Crystal record: Zr5Be (R32)

Zr5Be was modelled from Be (P63/mmc) by replacing 83.3% of the Be by Zr in an ordered pattern.

Method
Structure relaxed by PBE in the program VASP. Relaxed separately: the machine-learned potential PET-OMAD-S.

Computing times, on virtual CPUs of a shared server
Method | k-points | One run
PBE (VASP) | 13×13×13 | 2.6 min on 2 CPUs
PET-OMAD-S | n/a | under 1 s on 1 CPU
One run is the wall time to compute the 6-atom cell from scratch, at fixed geometry with those k-points, plus any analysis of its bands, orbitals and charges, which differs between methods.

A machine-learned potential finds that this structure, once disturbed, distorts and gains at least 19 meV per atom. The density of states is a broadened average over interpolated bands, and can be 20% or more from the value at the Fermi level itself.

Properties
Method | Formation energy (eV/atom) | Volume per atom (Å³) | Bulk modulus (GPa) | Density of states within 0.4 eV of E_F (states/eV per atom)
PBE | 0.114 | 21.13 | n/a | 1.17
PET-OMAD-S | 0.064 | 20.29 | 92 | n/a

It has no band gap in PBE, and the states at the Fermi level are mainly Zr d.

Stability
At 0 K, PET-OMAD-S finds no imaginary vibration in a supercell of 48 atoms. In PBE it is unstable against its elements.

Structure
The crystal is trigonal, R32 (No. 155, hexagonal axes), with a = 5.499 Å, c = 14.526 Å. Its sites are Zr 9d (0, 0.6114, 0), 6c (0, 0, 0.1531); Be 3b (0, 0, 1/2).